Monoclinic FeTaTe4 from first principles

The starting structure is that of VTe2 (P-3m1), with V replaced by equal parts of Fe and Ta in one ordered arrangement.

Method
The geometry is from rev-vdW-DF2 (VASP, 500 eV cutoff) under symmetry constraints. Single-point runs followed with LAK (VASP) and LDA (Quantum ESPRESSO).

Computing times, on virtual CPUs of a shared server
Method | k-points | One run
rev-vdW-DF2 (VASP) | 6×10×6 | not given
LDA (Quantum ESPRESSO) | 6×10×6 | 3.7 min on 12 CPUs
LAK (VASP) | 6×10×6 | not given
One run is the wall time to compute the 6-atom cell from scratch, at fixed geometry with those k-points, plus any analysis of its bands, orbitals and charges, which differs between methods.

A machine-learned potential finds that this structure, once disturbed, distorts and gains at least 66 meV per atom. The density of states is a broadened average over interpolated bands, and can be 20% or more from the value at the Fermi level itself. The spins were started parallel, and another order may lie lower.

Structure
The crystal is monoclinic (P2/m). Its primitive cell in extended XYZ format, in Å:
6
Lattice="6.2161 0 -0.0277 0 3.6799 0 -0.0339 0 6.7404" pbc="T T T"
Fe 3.108 1.84 -0.014
Te 2.174 0 5.111
Te 1.131 1.84 1.765
Te 5.051 1.84 4.948
Te 4.008 0 1.602
Ta 0 0 0

Properties
Property | Method and value
Formation energy (eV/atom) | rev-vdW-DF2 gives −0.144
Spin moment per atom (μB) | rev-vdW-DF2 gives 0.10, LAK gives 0.44, LDA gives 0.11
Volume per atom (Å³) | rev-vdW-DF2 gives 25.70
Density of states at E_F (states/eV per atom) | rev-vdW-DF2 gives 0.51, LAK gives 0.52, LDA gives 0.58

It has no band gap in rev-vdW-DF2, and the states at the Fermi level are mainly Fe d and Te p. Local-orbital LDA in the program SIESTA disagrees on the volume per atom, giving 23.73 Å³.